Relaxed structures: Mo2SeS3

In a sheet of Mo2SeS3, a fraction x of the S atoms was replaced by Te. Every composition used one cell of 12 atoms with 6 of these sites, and the atoms and the in-plane lattice relaxed.

A sheet of Mo2SeS3, relaxed in HSE06 (VASP):
12
Lattice="5.5045 3.1807 0 -5.5045 3.1807 0 0 0 16.2845" pbc="T T F"
Se -3.669 3.181 6.522
Se 1.836 3.181 6.522
S -0.918 1.59 6.69
S -0.918 4.771 6.69
Mo 0.904 1.59 8.22
Mo -1.821 3.181 8.222
Mo 3.684 3.181 8.222
Mo 0.904 4.771 8.22
S -3.669 3.181 9.737
S 1.835 3.181 9.737
S -0.919 1.59 9.767
S -0.919 4.771 9.767

A sheet of Mo2SeS3, relaxed in SCAN (VASP):
12
Lattice="5.546 3.204 0 -5.546 3.204 0 0 0 16.2845" pbc="T T F"
Se -3.696 3.204 6.516
Se 1.85 3.204 6.516
S -0.925 1.602 6.682
S -0.925 4.806 6.682
Mo 0.911 1.602 8.219
Mo -1.835 3.204 8.222
Mo 3.711 3.204 8.222
Mo 0.911 4.806 8.219
S -3.696 3.204 9.742
S 1.85 3.204 9.742
S -0.926 1.602 9.776
S -0.926 4.806 9.776

A sheet of Mo4TeSe2S5, relaxed in HSE06 (VASP):
12
Lattice="5.5666 3.2175 0 -5.5666 3.2175 0 0 0 16.3572" pbc="T T F"
Se -3.713 3.222 6.527
Se 1.854 3.213 6.527
S -0.923 1.609 6.694
S -0.929 4.826 6.757
Mo 0.913 1.609 8.22
Mo -1.855 3.191 8.226
Mo 3.712 3.244 8.226
Mo 0.942 4.826 8.224
S -3.711 3.22 9.724
S 1.855 3.215 9.724
S -0.926 1.609 9.757
Te -0.929 4.826 10.155

A sheet of Mo4TeSe2S5, relaxed in PBEsol (VASP):
12
Lattice="5.547 3.2067 0 -5.547 3.2067 0 0 0 16.3572" pbc="T T F"
Se -3.7 3.212 6.512
Se 1.847 3.202 6.512
S -0.919 1.603 6.682
S -0.926 4.81 6.742
Mo 0.909 1.603 8.225
Mo -1.848 3.182 8.224
Mo 3.699 3.232 8.224
Mo 0.938 4.81 8.223
S -3.698 3.209 9.737
S 1.849 3.204 9.737
S -0.923 1.603 9.77
Te -0.927 4.81 10.171

A sheet of Mo4TeSe2S5, relaxed in r2SCAN (VASP):
12
Lattice="5.6301 3.2546 0 -5.6301 3.2546 0 0 0 16.3572" pbc="T T F"
Se 1.875 3.25 6.518
Se -3.755 3.259 6.518
S -0.933 1.627 6.687
S -0.94 4.882 6.757
Mo 0.922 1.627 8.219
Mo -1.876 3.227 8.226
Mo 3.754 3.283 8.226
Mo 0.954 4.882 8.224
S -3.754 3.257 9.726
S 1.876 3.252 9.726
S -0.937 1.627 9.763
Te -0.94 4.882 10.169

A sheet of Mo2Te2SeS, relaxed in SCAN (VASP):
12
Lattice="5.807 3.3649 0 -5.807 3.3649 0 0 0 16.5445" pbc="T T F"
Te -0.973 1.682 6.448
Te -0.973 5.047 6.448
Se -3.866 3.365 6.759
Se 1.942 3.365 6.759
Mo 0.942 1.682 8.356
Mo -1.913 3.365 8.356
Mo 3.894 3.365 8.356
Mo 0.942 5.047 8.356
S -0.966 1.682 9.804
S -0.966 5.047 9.804
Te -3.87 3.365 10.236
Te 1.937 3.365 10.236

A sheet of Mo4Te5Se2S, relaxed in HSE06 (VASP):
12
Lattice="5.8748 3.3984 0 -5.8748 3.3984 0 0 0 16.6069" pbc="T T F"
Te -0.975 1.699 6.451
Te -0.983 5.098 6.542
Se -3.915 3.405 6.769
Se 1.96 3.392 6.769
Mo 0.952 1.699 8.352
Mo -1.959 3.351 8.353
Mo 3.916 3.446 8.353
Mo 1.007 5.098 8.353
S -0.974 1.699 9.772
Te -3.92 3.402 10.213
Te 1.955 3.395 10.213
Te -0.98 5.098 10.164

A sheet of Mo4Te5Se2S, relaxed in PBEsol (VASP):
12
Lattice="5.8469 3.3833 0 -5.8469 3.3833 0 0 0 16.6069" pbc="T T F"
Te -0.971 1.692 6.435
Te -0.98 5.075 6.525
Se -3.895 3.391 6.752
Se 1.951 3.376 6.752
Mo 1.002 5.075 8.348
Mo 0.947 1.692 8.352
Mo -1.948 3.335 8.356
Mo 3.899 3.432 8.356
S -0.969 1.692 9.787
Te -3.903 3.386 10.229
Te 1.944 3.38 10.229
Te -0.974 5.075 10.182

A sheet of Mo4Te5Se2S, relaxed in r2SCAN (VASP):
12
Lattice="5.9522 3.4428 0 -5.9522 3.4428 0 0 0 16.6069" pbc="T T F"
Te -0.988 1.721 6.436
Te -0.996 5.164 6.538
Se -3.967 3.45 6.769
Se 1.986 3.436 6.769
Mo 0.962 1.721 8.352
Mo -1.984 3.391 8.352
Mo 3.968 3.495 8.352
Mo 1.022 5.164 8.354
S -0.987 1.721 9.77
Te -3.972 3.447 10.222
Te 1.98 3.439 10.222
Te -0.993 5.164 10.167

A sheet of Mo2Te3Se, relaxed in HSE06 (VASP):
12
Lattice="5.9702 3.4506 0 -5.9702 3.4506 0 0 0 16.6694" pbc="T T F"
Te -0.99 1.725 6.543
Te -0.99 5.176 6.543
Se -3.983 3.451 6.768
Se 1.987 3.451 6.768
Mo -2.021 3.451 8.349
Mo 3.949 3.451 8.349
Mo 1.026 1.725 8.352
Mo 1.026 5.176 8.352
Te -0.991 1.725 10.139
Te -0.991 5.176 10.139
Te -3.985 3.451 10.194
Te 1.985 3.451 10.194

A sheet of Mo2Te3Se, relaxed in r2SCAN (VASP):
12
Lattice="6.054 3.4982 0 -6.054 3.4982 0 0 0 16.6694" pbc="T T F"
Te -1.003 1.749 6.538
Te -1.003 5.247 6.538
Se -4.04 3.498 6.766
Se 2.014 3.498 6.766
Mo -2.053 3.498 8.348
Mo 4.001 3.498 8.348
Mo 1.044 1.749 8.352
Mo 1.044 5.247 8.352
Te -1.005 1.749 10.139
Te -1.005 5.247 10.139
Te -4.041 3.498 10.202
Te 2.013 3.498 10.202

A sheet of Mo2Te3Se, relaxed in SCAN (VASP):
12
Lattice="5.9858 3.4596 0 -5.9858 3.4596 0 0 0 16.6694" pbc="T T F"
Te -0.993 1.73 6.54
Te -0.993 5.189 6.54
Se -3.993 3.46 6.758
Se 1.993 3.46 6.758
Mo 1.028 1.73 8.35
Mo -2.026 3.46 8.351
Mo 3.96 3.46 8.351
Mo 1.028 5.189 8.35
Te -0.992 1.73 10.147
Te -0.992 5.189 10.147
Te -3.997 3.46 10.2
Te 1.988 3.46 10.2
